Relaxed structures: ZnTe

In ZnTe, one Te atom in 18 was replaced by Si or Ge. All runs used one cell of 36 atoms, in which the atoms and the lattice relaxed.

Si substituting for Te in ZnTe (P63mc), 1 in 18, relaxed in r2SCAN (our DFT code):
{"group": "R3m", "cell": {"a": 12.832, "c": 21.305}, "sites": [["Si", "3a", 0, 0, 0.4315], ["Te", "3a", 0, 0, 0.0954], ["Te", "3a", 0, 0, 0.7635], ["Te", "9b", 0.2187, 0.1094, 0.5966], ["Te", "9b", 0.2218, 0.4436, 0.5961], ["Te", "9b", 0.2219, 0.1109, 0.263], ["Te", "18c", 0.0042, 0.3361, 0.096], ["Zn", "3a", 0, 0, 0.2192], ["Zn", "3a", 0, 0, 0.5421], ["Zn", "3a", 0, 0, 0.8877], ["Zn", "9b", 0.2009, 0.1004, 0.3879], ["Zn", "9b", 0.2218, 0.4435, 0.7199], ["Zn", "9b", 0.2219, 0.4438, 0.3875], ["Zn", "18c", 0.0024, 0.3338, 0.2203]]}

Si substituting for Te in ZnTe (P63mc), 1 in 18, relaxed in PBEsol (our DFT code):
{"group": "R3m", "cell": {"a": 12.724, "c": 21.131}, "sites": [["Si", "3a", 0, 0, 0.4317], ["Te", "3a", 0, 0, 0.0953], ["Te", "3a", 0, 0, 0.7635], ["Te", "9b", 0.2184, 0.1092, 0.5967], ["Te", "9b", 0.2217, 0.4435, 0.596], ["Te", "9b", 0.222, 0.111, 0.263], ["Te", "18c", 0.0047, 0.3363, 0.0959], ["Zn", "3a", 0, 0, 0.2191], ["Zn", "3a", 0, 0, 0.5426], ["Zn", "3a", 0, 0, 0.8878], ["Zn", "9b", 0.2007, 0.1004, 0.3877], ["Zn", "9b", 0.2216, 0.4432, 0.7199], ["Zn", "9b", 0.2218, 0.4435, 0.3877], ["Zn", "18c", 0.0025, 0.3338, 0.2202]]}

Si substituting for Te in ZnTe (P63mc), 1 in 18, relaxed in LDA (SIESTA):
{"group": "R3m", "cell": {"a": 12.727, "c": 21.09}, "sites": [["Si", "3a", 0, 0, 0.4318], ["Te", "3a", 0, 0, 0.0949], ["Te", "3a", 0, 0, 0.7639], ["Te", "9b", 0.2176, 0.1088, 0.5972], ["Te", "9b", 0.2215, 0.443, 0.5957], ["Te", "9b", 0.2221, 0.1111, 0.2628], ["Te", "18c", 0.0055, 0.3363, 0.0957], ["Zn", "3a", 0, 0, 0.219], ["Zn", "3a", 0, 0, 0.5419], ["Zn", "3a", 0, 0, 0.8883], ["Zn", "9b", 0.1985, 0.0993, 0.3876], ["Zn", "9b", 0.2215, 0.443, 0.7198], ["Zn", "9b", 0.2216, 0.4433, 0.3886], ["Zn", "18c", 0.0033, 0.3341, 0.2202]]}

Ge substituting for Te in ZnTe (P63mc), 1 in 18, relaxed in r2SCAN (our DFT code):
{"group": "R3m", "cell": {"a": 12.82, "c": 21.407}, "sites": [["Ge", "3a", 0, 0, 0.4336], ["Te", "3a", 0, 0, 0.0951], ["Te", "3a", 0, 0, 0.764], ["Te", "9b", 0.2194, 0.1097, 0.5975], ["Te", "9b", 0.2218, 0.4436, 0.5964], ["Te", "9b", 0.2221, 0.111, 0.2621], ["Te", "18c", 0.0046, 0.3366, 0.0963], ["Zn", "3a", 0, 0, 0.2184], ["Zn", "3a", 0, 0, 0.5449], ["Zn", "3a", 0, 0, 0.8877], ["Zn", "9b", 0.2041, 0.102, 0.3857], ["Zn", "9b", 0.2216, 0.4433, 0.7198], ["Zn", "9b", 0.2219, 0.4439, 0.3877], ["Zn", "18c", 0.0029, 0.3346, 0.2202]]}

Ge substituting for Te in ZnTe (P63mc), 1 in 18, relaxed in PBEsol (our DFT code):
{"group": "R3m", "cell": {"a": 12.731, "c": 21.173}, "sites": [["Ge", "3a", 0, 0, 0.4327], ["Te", "3a", 0, 0, 0.0951], ["Te", "3a", 0, 0, 0.7637], ["Te", "9b", 0.2192, 0.1096, 0.5972], ["Te", "9b", 0.2218, 0.4435, 0.5961], ["Te", "9b", 0.2221, 0.1111, 0.2623], ["Te", "18c", 0.0046, 0.3363, 0.096], ["Zn", "3a", 0, 0, 0.2187], ["Zn", "3a", 0, 0, 0.5451], ["Zn", "3a", 0, 0, 0.8878], ["Zn", "9b", 0.204, 0.102, 0.3864], ["Zn", "9b", 0.2216, 0.4431, 0.72], ["Zn", "9b", 0.2218, 0.4436, 0.3879], ["Zn", "18c", 0.0026, 0.3342, 0.2202]]}

Ge substituting for Te in ZnTe (P63mc), 1 in 18, relaxed in LDA (SIESTA):
{"group": "R3m", "cell": {"a": 12.721, "c": 21.171}, "sites": [["Ge", "3a", 0, 0, 0.4336], ["Te", "3a", 0, 0, 0.0945], ["Te", "3a", 0, 0, 0.7644], ["Te", "9b", 0.2186, 0.1093, 0.598], ["Te", "9b", 0.2215, 0.443, 0.596], ["Te", "9b", 0.2222, 0.4444, 0.9284], ["Te", "18c", 0.0059, 0.3367, 0.0959], ["Zn", "3a", 0, 0, 0.2182], ["Zn", "3a", 0, 0, 0.5449], ["Zn", "3a", 0, 0, 0.8884], ["Zn", "9b", 0.2007, 0.1004, 0.3857], ["Zn", "9b", 0.2213, 0.4426, 0.7198], ["Zn", "9b", 0.2217, 0.4434, 0.3889], ["Zn", "18c", 0.0036, 0.3348, 0.2201]]}
